Relaxed structures: MgZn4O5

A uniaxial stress strained MgZn4O5 along [1-100]. Positive strain is tensile. The atoms and the rest of the lattice relaxed, so that the only stress is the imposed one.

MgZn4O5 (P3m1), relaxed in PBEsol (VASP):
{"group": "P3m1", "cell": {"a": 3.247, "c": 25.971}, "sites": [["Mg", "1a", 0, 0, 0.3777], ["Mg", "1b", "1/3", "2/3", 0.278], ["O", "1a", 0, 0, 0.1009], ["O", "1a", 0, 0, 0.3015], ["O", "1a", 0, 0, 0.4997], ["O", "1a", 0, 0, 0.7001], ["O", "1a", 0, 0, 0.9005], ["O", "1b", "1/3", "2/3", 0.0007], ["O", "1b", "1/3", "2/3", 0.2017], ["O", "1b", "1/3", "2/3", 0.3996], ["O", "1b", "1/3", "2/3", 0.5999], ["O", "1b", "1/3", "2/3", 0.8003], ["Zn", "1a", 0, 0, 0.1772], ["Zn", "1a", 0, 0, 0.5761], ["Zn", "1a", 0, 0, 0.7765], ["Zn", "1a", 0, 0, 0.9769], ["Zn", "1b", "1/3", "2/3", 0.0771], ["Zn", "1b", "1/3", "2/3", 0.4758], ["Zn", "1b", "1/3", "2/3", 0.6763], ["Zn", "1b", "1/3", "2/3", 0.8767]]}

MgZn4O5 (P3m1), +1% uniaxial strain along [1-100], relaxed in PBEsol (VASP):
{"group": "Cm", "cell": {"a": 5.681, "b": 3.233, "c": 25.896, "beta": 90.0}, "sites": [["Mg", "2a", 0.1674, 0.5, 0.2782], ["Mg", "2a", 0.499, 0.5, 0.3778], ["O", "2a", 0.1678, 0.5, 0.3994], ["O", "2a", 0.1682, 0.5, 0.8001], ["O", "2a", 0.1683, 0.5, 0.5997], ["O", "2a", 0.1683, 0.5, 0.0006], ["O", "2a", 0.1683, 0.5, 0.2016], ["O", "2a", 0.4984, 0.5, 0.4994], ["O", "2a", 0.4984, 0.5, 0.6999], ["O", "2a", 0.4984, 0.5, 0.9004], ["O", "2a", 0.4985, 0.5, 0.1008], ["O", "2a", 0.4986, 0.5, 0.3014], ["Zn", "2a", 0.1675, 0.5, 0.4759], ["Zn", "2a", 0.1675, 0.5, 0.6764], ["Zn", "2a", 0.1675, 0.5, 0.8769], ["Zn", "2a", 0.1676, 0.5, 0.0774], ["Zn", "2a", 0.4992, 0.5, 0.7766], ["Zn", "2a", 0.4992, 0.5, 0.9771], ["Zn", "2a", 0.4992, 0.5, 0.5762], ["Zn", "2a", 0.4993, 0.5, 0.1775]]}

MgZn4O5 (P3m1), +2% uniaxial strain along [1-100], relaxed in PBEsol (VASP):
{"group": "Cm", "cell": {"a": 5.737, "b": 3.221, "c": 25.819, "beta": 90.0}, "sites": [["Mg", "2a", 0.1679, 0.5, 0.2784], ["Mg", "2a", 0.4982, 0.5, 0.378], ["O", "2a", 0.1689, 0.5, 0.3993], ["O", "2a", 0.1695, 0.5, 0.0005], ["O", "2a", 0.1696, 0.5, 0.7999], ["O", "2a", 0.1696, 0.5, 0.2015], ["O", "2a", 0.1697, 0.5, 0.5994], ["O", "2a", 0.4971, 0.5, 0.6997], ["O", "2a", 0.4971, 0.5, 0.4992], ["O", "2a", 0.4972, 0.5, 0.9002], ["O", "2a", 0.4973, 0.5, 0.1007], ["O", "2a", 0.4973, 0.5, 0.3013], ["Zn", "2a", 0.1683, 0.5, 0.6765], ["Zn", "2a", 0.1683, 0.5, 0.476], ["Zn", "2a", 0.1684, 0.5, 0.877], ["Zn", "2a", 0.1684, 0.5, 0.0776], ["Zn", "2a", 0.4983, 0.5, 0.9773], ["Zn", "2a", 0.4984, 0.5, 0.7767], ["Zn", "2a", 0.4985, 0.5, 0.1777], ["Zn", "2a", 0.4985, 0.5, 0.5763]]}

MgZn4O5 (P3m1), +3% uniaxial strain along [1-100], relaxed in PBEsol (VASP):
{"group": "Cm", "cell": {"a": 5.793, "b": 3.207, "c": 25.72, "beta": 90.0}, "sites": [["Mg", "2a", 0.1684, 0.5, 0.2786], ["Mg", "2a", 0.4973, 0.5, 0.3782], ["O", "2a", 0.1701, 0.5, 0.3991], ["O", "2a", 0.171, 0.5, 0.2013], ["O", "2a", 0.171, 0.5, 0.0003], ["O", "2a", 0.1711, 0.5, 0.7997], ["O", "2a", 0.1711, 0.5, 0.5992], ["O", "2a", 0.4958, 0.5, 0.1005], ["O", "2a", 0.4958, 0.5, 0.6995], ["O", "2a", 0.4958, 0.5, 0.499], ["O", "2a", 0.4958, 0.5, 0.9], ["O", "2a", 0.4959, 0.5, 0.3012], ["Zn", "2a", 0.1693, 0.5, 0.0777], ["Zn", "2a", 0.1693, 0.5, 0.6767], ["Zn", "2a", 0.1693, 0.5, 0.8772], ["Zn", "2a", 0.1694, 0.5, 0.4762], ["Zn", "2a", 0.4975, 0.5, 0.9775], ["Zn", "2a", 0.4975, 0.5, 0.1779], ["Zn", "2a", 0.4976, 0.5, 0.7769], ["Zn", "2a", 0.4976, 0.5, 0.5765]]}

MgZn4O5 (P3m1), +3% uniaxial strain along [1-100], other dimensions held, relaxed in PBEsol (VASP):
{"group": "Cm", "cell": {"a": 5.793, "b": 3.247, "c": 25.972, "beta": 90.0}, "sites": [["Mg", "2a", 0.1676, 0.5, 0.7217], ["Mg", "2a", 0.4979, 0.5, 0.6219], ["O", "2a", 0.1688, 0.5, 0.6005], ["O", "2a", 0.1696, 0.5, 0.7988], ["O", "2a", 0.1699, 0.5, 0.9997], ["O", "2a", 0.1699, 0.5, 0.4004], ["O", "2a", 0.17, 0.5, 0.2001], ["O", "2a", 0.4968, 0.5, 0.5006], ["O", "2a", 0.4969, 0.5, 0.8996], ["O", "2a", 0.4969, 0.5, 0.6987], ["O", "2a", 0.4971, 0.5, 0.0999], ["O", "2a", 0.4972, 0.5, 0.3003], ["Zn", "2a", 0.1682, 0.5, 0.5237], ["Zn", "2a", 0.1682, 0.5, 0.9226], ["Zn", "2a", 0.1684, 0.5, 0.1229], ["Zn", "2a", 0.1685, 0.5, 0.3233], ["Zn", "2a", 0.4984, 0.5, 0.8226], ["Zn", "2a", 0.4986, 0.5, 0.0228], ["Zn", "2a", 0.4987, 0.5, 0.4234], ["Zn", "2a", 0.4988, 0.5, 0.2231]]}
